Relaxed structures: ScGaN2

Films of ScGaN2 with (11-20) faces were cut to different thicknesses. Each has the bulk's composition, and bare surfaces. Indices refer to the conventional cell of the ordered crystal (R-3m). On the cubic axes of the simpler crystal in which Sc and Ga aren't told apart, (11-20) is of the type {110}. The in-plane lattice was held at the bulk's, and all atoms relaxed.

The (11-20) surface of ScGaN2 (R-3m), 4.7 Å film, relaxed in PBEsol (VASP):
12
Lattice="5.2412 0 0 -1.8438 5.0589 0 0 0 16.1087" pbc="T T F"
Sc 2.621 0 6.509
N 0.647 1.336 6.544
N 2.75 3.723 6.544
Ga -0.922 2.529 6.641
Ga 0 0 8.054
N 3.375 1.141 8.054
Sc 1.699 2.529 8.054
N 0.022 3.917 8.054
Ga -0.922 2.529 9.468
Sc 2.621 0 9.599
N 0.647 1.336 9.565
N 2.75 3.723 9.565

The (11-20) surface of ScGaN2 (R-3m), 6.2 Å film, relaxed in PBEsol (VASP):
16
Lattice="5.2412 0 0 -1.8438 5.0589 0 0 0 17.663" pbc="T T F"
Sc 2.621 0 6.471
N 0.758 1.351 6.506
N 2.639 3.708 6.506
Ga -0.922 2.529 6.789
Ga 0 0 7.652
N 3.465 1.163 7.926
N -0.068 3.895 7.926
Sc 1.699 2.529 7.984
Sc 2.621 0 9.679
N 0.854 1.366 9.737
N 2.544 3.693 9.737
Ga -0.922 2.529 10.011
Ga 0 0 10.874
N 3.561 1.179 11.157
Sc 1.699 2.529 11.192
N -0.164 3.88 11.157

The (11-20) surface of ScGaN2 (R-3m), 7.8 Å film, relaxed in PBEsol (VASP):
20
Lattice="5.2412 0 0 -1.8438 5.0589 0 0 0 19.2174" pbc="T T F"
Sc 2.621 0 6.505
N 0.718 1.305 6.54
N 2.679 3.754 6.54
Ga -0.922 2.529 6.712
Ga 0 0 7.937
N 3.433 1.206 7.992
Sc 1.699 2.529 7.969
N -0.036 3.853 7.992
Sc 2.621 0 9.609
N 0.717 1.273 9.609
Ga -0.922 2.529 9.609
N 2.68 3.786 9.609
N 3.433 1.206 11.225
Sc 1.699 2.529 11.249
N -0.036 3.853 11.225
Ga 0 0 11.281
Ga -0.922 2.529 12.505
Sc 2.621 0 12.712
N 0.718 1.305 12.677
N 2.679 3.754 12.677

The (11-20) surface of ScGaN2 (R-3m), 9.3 Å film, relaxed in PBEsol (VASP):
24
Lattice="5.2412 0 0 -1.8438 5.0589 0 0 0 20.7717" pbc="T T F"
Sc 2.621 0 6.476
N 0.733 1.319 6.519
N 2.665 3.74 6.519
Ga -0.922 2.529 6.744
Ga 0 0 7.812
N 3.443 1.191 7.945
Sc 1.699 2.529 7.949
N -0.046 3.868 7.945
Sc 2.621 0 9.601
N 0.784 1.288 9.633
N 2.614 3.771 9.633
Ga -0.922 2.529 9.795
Ga 0 0 10.977
N 3.536 1.242 11.139
N -0.138 3.817 11.139
Sc 1.699 2.529 11.171
Sc 2.621 0 12.823
N 0.876 1.339 12.826
N 2.521 3.72 12.826
Ga -0.922 2.529 12.96
Ga 0 0 14.028
N 3.587 1.21 14.252
Sc 1.699 2.529 14.296
N -0.189 3.849 14.252
